Relaxed structures: Cd2WNbN4

Hydrostatic pressure was applied to Cd2WNbN4. The atoms and the lattice relaxed at each pressure.

Cd2WNbN4 (P-6m2), relaxed in LDA (Quantum ESPRESSO):
{"group": "P-6m2", "cell": {"a": 2.998, "c": 11.531}, "sites": [["Cd", "2g", 0, 0, 0.2539], ["N", "2h", "1/3", "2/3", 0.3921], ["N", "2i", "2/3", "1/3", 0.1056], ["Nb", "1f", "2/3", "1/3", 0.5], ["W", "1c", "1/3", "2/3", 0]]}

Cd2WNbN4 (P-6m2), relaxed in OFR2 (VASP):
{"group": "P-6m2", "cell": {"a": 3.032, "c": 11.662}, "sites": [["Cd", "2g", 0, 0, 0.2536], ["N", "2h", "1/3", "2/3", 0.3924], ["N", "2i", "2/3", "1/3", 0.1057], ["Nb", "1f", "2/3", "1/3", 0.5], ["W", "1c", "1/3", "2/3", 0]]}

Cd2WNbN4 (P-6m2), relaxed in TPSS (VASP):
{"group": "P-6m2", "cell": {"a": 3.049, "c": 11.778}, "sites": [["Cd", "2g", 0, 0, 0.2529], ["N", "2h", "1/3", "2/3", 0.3913], ["N", "2i", "2/3", "1/3", 0.1043], ["Nb", "1f", "2/3", "1/3", 0.5], ["W", "1c", "1/3", "2/3", 0]]}

Cd2WNbN4 (P-6m2), at 2.5 GPa, relaxed in r2SCAN (VASP):
{"group": "P-6m2", "cell": {"a": 3.031, "c": 11.629}, "sites": [["Cd", "2g", 0, 0, 0.2533], ["N", "2h", "1/3", "2/3", 0.3919], ["N", "2i", "2/3", "1/3", 0.1061], ["Nb", "1f", "2/3", "1/3", 0.5], ["W", "1c", "1/3", "2/3", 0]]}

Cd2WNbN4 (P-6m2), at 2.5 GPa, relaxed in PBEsol (VASP):
{"group": "P-6m2", "cell": {"a": 3.012, "c": 11.601}, "sites": [["Cd", "2g", 0, 0, 0.2538], ["N", "2h", "1/3", "2/3", 0.3926], ["N", "2i", "2/3", "1/3", 0.1054], ["Nb", "1f", "2/3", "1/3", 0.5], ["W", "1c", "1/3", "2/3", 0]]}

Cd2WNbN4 (P-6m2), at 5 GPa, relaxed in r2SCAN (VASP):
{"group": "P-6m2", "cell": {"a": 3.021, "c": 11.581}, "sites": [["Cd", "2g", 0, 0, 0.2532], ["N", "2h", "1/3", "2/3", 0.3916], ["N", "2i", "2/3", "1/3", 0.1065], ["Nb", "1f", "2/3", "1/3", 0.5], ["W", "1c", "1/3", "2/3", 0]]}

Cd2WNbN4 (P-6m2), at 5 GPa, relaxed in PBEsol (VASP):
{"group": "P-6m2", "cell": {"a": 3.003, "c": 11.549}, "sites": [["Cd", "2g", 0, 0, 0.2536], ["N", "2h", "1/3", "2/3", 0.3922], ["N", "2i", "2/3", "1/3", 0.1059], ["Nb", "1f", "2/3", "1/3", 0.5], ["W", "1c", "1/3", "2/3", 0]]}

Cd2WNbN4 (P-6m2), at 7.5 GPa, relaxed in r2SCAN (VASP):
{"group": "P-6m2", "cell": {"a": 3.012, "c": 11.537}, "sites": [["Cd", "2g", 0, 0, 0.2531], ["N", "2h", "1/3", "2/3", 0.3913], ["N", "2i", "2/3", "1/3", 0.1069], ["Nb", "1f", "2/3", "1/3", 0.5], ["W", "1c", "1/3", "2/3", 0]]}

Cd2WNbN4 (P-6m2), at 7.5 GPa, relaxed in PBEsol (VASP):
{"group": "P-6m2", "cell": {"a": 2.995, "c": 11.501}, "sites": [["Cd", "2g", 0, 0, 0.2535], ["N", "2h", "1/3", "2/3", 0.3919], ["N", "2i", "2/3", "1/3", 0.1063], ["Nb", "1f", "2/3", "1/3", 0.5], ["W", "1c", "1/3", "2/3", 0]]}

Cd2WNbN4 (P-6m2), at 10 GPa, relaxed in r2SCAN (VASP):
{"group": "P-6m2", "cell": {"a": 3.004, "c": 11.495}, "sites": [["Cd", "2g", 0, 0, 0.253], ["N", "2h", "1/3", "2/3", 0.391], ["N", "2i", "2/3", "1/3", 0.1072], ["Nb", "1f", "2/3", "1/3", 0.5], ["W", "1c", "1/3", "2/3", 0]]}

Cd2WNbN4 (P-6m2), at 10 GPa, relaxed in PBEsol (VASP):
{"group": "P-6m2", "cell": {"a": 2.986, "c": 11.457}, "sites": [["Cd", "2g", 0, 0, 0.2534], ["N", "2h", "1/3", "2/3", 0.3916], ["N", "2i", "2/3", "1/3", 0.1067], ["Nb", "1f", "2/3", "1/3", 0.5], ["W", "1c", "1/3", "2/3", 0]]}

Cd2WNbN4 (P-6m2), at 10 GPa, relaxed in LDA (Quantum ESPRESSO):
{"group": "P-6m2", "cell": {"a": 2.965, "c": 11.35}, "sites": [["Cd", "2g", 0, 0, 0.2533], ["N", "2h", "1/3", "2/3", 0.3907], ["N", "2i", "2/3", "1/3", 0.1072], ["Nb", "1f", "2/3", "1/3", 0.5], ["W", "1c", "1/3", "2/3", 0]]}

Cd2WNbN4 (P-6m2), at 10 GPa, relaxed in OFR2 (VASP):
{"group": "P-6m2", "cell": {"a": 2.996, "c": 11.47}, "sites": [["Cd", "2g", 0, 0, 0.2532], ["N", "2h", "1/3", "2/3", 0.391], ["N", "2i", "2/3", "1/3", 0.1073], ["Nb", "1f", "2/3", "1/3", 0.5], ["W", "1c", "1/3", "2/3", 0]]}

Cd2WNbN4 (P-6m2), at 10 GPa, relaxed in TPSS (VASP):
{"group": "P-6m2", "cell": {"a": 3.011, "c": 11.576}, "sites": [["Cd", "2g", 0, 0, 0.2522], ["N", "2h", "1/3", "2/3", 0.3897], ["N", "2i", "2/3", "1/3", 0.1061], ["Nb", "1f", "2/3", "1/3", 0.5], ["W", "1c", "1/3", "2/3", 0]]}
